Relaxed structures: GaAl5As6

One point defect at a time was put into GaAl5As6: Ga vacancy; Ga-on-As antisite (site 1 of 6). The perfect cell has 48 atoms. Its lattice was held, and the atoms relaxed.

A neutral Ga vacancy in GaAl5As6 (P3m1), 48-atom cell, spin-polarized, relaxed in PBE (GPAW):
{"group": "P3m1", "cell": {"a": 8.121, "c": 19.874}, "sites": [["Al", "1a", 0, 0, 0.502], ["Al", "1a", 0, 0, 0.9997], ["Al", "1b", "1/3", "2/3", 0.3333], ["Al", "1c", "2/3", "1/3", 0.1656], ["Al", "1c", "2/3", "1/3", 0.6673], ["Al", "3d", 0.0014, 0.5007, 0.9973], ["Al", "3d", 0.1667, 0.3335, 0.1662], ["Al", "3d", 0.1682, 0.3364, 0.6692], ["Al", "3d", 0.3332, 0.1666, 0.3336], ["Al", "3d", 0.5, 0, 0.5006], ["As", "1a", 0, 0, 0.376], ["As", "1a", 0, 0, 0.8748], ["As", "1b", "1/3", "2/3", 0.2081], ["As", "1b", "1/3", "2/3", 0.7128], ["As", "1c", "2/3", "1/3", 0.0399], ["As", "1c", "2/3", "1/3", 0.5418], ["As", "3d", 0.0003, 0.5001, 0.3752], ["As", "3d", 0.0187, 0.5094, 0.8721], ["As", "3d", 0.167, 0.334, 0.0411], ["As", "3d", 0.1675, 0.335, 0.5428], ["As", "3d", 0.3333, 0.1666, 0.7082], ["As", "3d", 0.3333, 0.1667, 0.2081], ["Ga", "3d", 0.3369, 0.1685, 0.8341]]}

A neutral Ga-on-As antisite (site 1 of 6) in GaAl5As6 (P3m1), 48-atom cell, spin-polarized, relaxed in PBE (GPAW):
{"group": "P3m1", "cell": {"a": 8.121, "c": 19.874}, "sites": [["Al", "1a", 0, 0, 0.1722], ["Al", "1a", 0, 0, 0.666], ["Al", "1b", "1/3", "2/3", 0.501], ["Al", "1b", "1/3", "2/3", 0.9998], ["Al", "1c", "2/3", "1/3", 0.3339], ["Al", "3d", 0.0005, 0.5003, 0.1683], ["Al", "3d", 0.0008, 0.5004, 0.6654], ["Al", "3d", 0.1679, 0.3357, 0.3352], ["Al", "3d", 0.3334, 0.1667, 0.4999], ["Al", "3d", 0.3376, 0.1688, 0.9971], ["As", "1a", 0, 0, 0.5412], ["As", "1b", "1/3", "2/3", 0.3775], ["As", "1b", "1/3", "2/3", 0.8752], ["As", "1c", "2/3", "1/3", 0.2088], ["As", "1c", "2/3", "1/3", 0.7042], ["As", "3d", 0.0012, 0.5006, 0.0425], ["As", "3d", 0.1668, 0.3335, 0.7068], ["As", "3d", 0.1681, 0.3362, 0.211], ["As", "3d", 0.3334, 0.1667, 0.3753], ["As", "3d", 0.3364, 0.1682, 0.8733], ["As", "3d", 0.5001, 0.0001, 0.5411], ["Ga", "1a", 0, 0, 0.0477], ["Ga", "1c", "2/3", "1/3", 0.8284], ["Ga", "3d", 0.1669, 0.3337, 0.8321]]}
